Relaxed structures: Ti5Ru4Pd

Films of Ti5Ru4Pd were cut with (110) or (101) faces. Each has the bulk's composition, and bare surfaces. Indices refer to the conventional cell of the ordered crystal (P4/mmm). On the cubic axes of the simpler crystal in which Ru and Pd aren't told apart, (110) is of the type {110} and (101) is of the type {510}. The in-plane lattice was held at the bulk's, and all atoms relaxed.

The (110) surface of Ti5Ru4Pd (P4/mmm), 8.7 Å film, relaxed in r2SCAN:
40
Lattice="15.4138 0 0 0 4.3589 0 0 0 19.4916" pbc="T T F"
Ti 5.995 2.179 6.38
Ti 9.419 2.179 6.38
Ti 0 2.179 6.493
Ti 3.045 2.179 6.465
Ti 12.369 2.179 6.465
Ru 1.54 0 6.646
Ru 4.628 0 6.641
Pd 7.707 0 6.56
Ru 10.786 0 6.641
Ru 13.874 0 6.646
Ti 0 0 8.633
Ti 3.04 0 8.634
Ti 6.061 0 8.603
Ti 9.353 0 8.603
Ti 12.374 0 8.634
Pd 7.707 2.179 8.607
Ru 1.548 2.179 8.664
Ru 4.651 2.179 8.656
Ru 10.763 2.179 8.656
Ru 13.866 2.179 8.664
Ru 1.548 0 10.828
Ru 4.651 0 10.836
Ru 10.763 0 10.836
Ru 13.866 0 10.828
Pd 7.707 0 10.884
Ti 0 2.179 10.859
Ti 3.04 2.179 10.858
Ti 6.061 2.179 10.888
Ti 9.353 2.179 10.888
Ti 12.374 2.179 10.858
Ru 1.54 2.179 12.846
Ru 13.874 2.179 12.846
Ru 4.628 2.179 12.851
Pd 7.707 2.179 12.931
Ru 10.786 2.179 12.851
Ti 0 0 12.999
Ti 3.045 0 13.026
Ti 12.369 0 13.026
Ti 5.995 0 13.111
Ti 9.419 0 13.111

The (110) surface of Ti5Ru4Pd (P4/mmm), 8.7 Å film, relaxed in PBEsol:
40
Lattice="15.329 0 0 0 4.3277 0 0 0 19.4916" pbc="T T F"
Ti 5.971 2.164 6.402
Ti 9.358 2.164 6.402
Ti 0 2.164 6.513
Ti 3.026 2.164 6.491
Ti 12.303 2.164 6.491
Pd 7.664 0 6.583
Ru 1.533 0 6.66
Ru 4.602 0 6.656
Ru 10.727 0 6.656
Ru 13.796 0 6.66
Ti 0 0 8.641
Ti 3.025 0 8.644
Ti 6.032 0 8.619
Ti 9.297 0 8.619
Ti 12.304 0 8.644
Pd 7.664 2.164 8.607
Ru 1.538 2.164 8.67
Ru 4.623 2.164 8.663
Ru 10.706 2.164 8.663
Ru 13.791 2.164 8.67
Ru 1.538 0 10.822
Ru 4.623 0 10.828
Ru 10.706 0 10.828
Ru 13.791 0 10.822
Ti 3.025 2.164 10.848
Ti 12.304 2.164 10.848
Pd 7.664 0 10.885
Ti 0 2.164 10.85
Ti 6.032 2.164 10.873
Ti 9.297 2.164 10.873
Ru 1.533 2.164 12.832
Ru 4.602 2.164 12.835
Ru 10.727 2.164 12.835
Ru 13.796 2.164 12.832
Pd 7.664 2.164 12.909
Ti 0 0 12.978
Ti 3.026 0 13
Ti 12.303 0 13
Ti 5.971 0 13.09
Ti 9.358 0 13.09

The (101) surface of Ti5Ru4Pd (P4/mmm), 9.0 Å film, relaxed in r2SCAN:
30
Lattice="15.719 0 0 0 3.0822 0 0 0 21.4083" pbc="T T F"
Ti 9.252 0 6.559
Ru 1.175 1.541 6.763
Ti 12.13 0 7.201
Ru 4.313 1.541 7.366
Ti 15.207 0 7.633
Pd 7.354 1.541 7.612
Ru 10.363 1.541 8.222
Ti 2.444 0 8.264
Ti 5.392 0 8.792
Ru 13.328 1.541 8.854
Ti 8.535 0 9.448
Ru 0.594 1.541 9.537
Ti 11.536 0 10.137
Ru 3.642 1.541 10.199
Ti 14.514 0 10.704
Pd 6.655 1.541 10.704
Ru 9.667 1.541 11.209
Ti 1.773 0 11.271
Ru 12.715 1.541 11.871
Ti 4.774 0 11.96
Ti 7.917 0 12.616
Ru 15.7 1.541 12.554
Ti 10.865 0 13.144
Ru 2.946 1.541 13.186
Ti 13.822 0 13.775
Pd 5.955 1.541 13.796
Ru 8.996 1.541 14.042
Ti 1.179 0 14.207
Ru 12.134 1.541 14.645
Ti 4.057 0 14.849

The (101) surface of Ti5Ru4Pd (P4/mmm), 9.0 Å film, relaxed in PBEsol:
30
Lattice="15.6314 0 0 0 3.0602 0 0 0 21.4083" pbc="T T F"
Ti 9.191 0 6.604
Ru 1.196 1.53 6.795
Ti 12.075 0 7.211
Ru 4.298 1.53 7.389
Pd 7.256 1.53 7.581
Ti 15.129 0 7.655
Ru 10.308 1.53 8.244
Ti 2.438 0 8.3
Ti 5.357 0 8.837
Ru 13.265 1.53 8.865
Ti 8.485 0 9.421
Ru 0.592 1.53 9.545
Ti 11.467 0 10.125
Ru 3.623 1.53 10.207
Ti 14.433 0 10.704
Pd 6.618 1.53 10.704
Ru 9.612 1.53 11.201
Ti 1.768 0 11.284
Ru 12.643 1.53 11.863
Ti 4.75 0 11.987
Ru 15.602 1.53 12.544
Ti 7.878 0 12.571
Ti 10.797 0 13.109
Ru 2.927 1.53 13.165
Ti 13.738 0 13.754
Pd 5.979 1.53 13.827
Ru 8.937 1.53 14.019
Ti 1.16 0 14.197
Ru 12.039 1.53 14.613
Ti 4.044 0 14.805
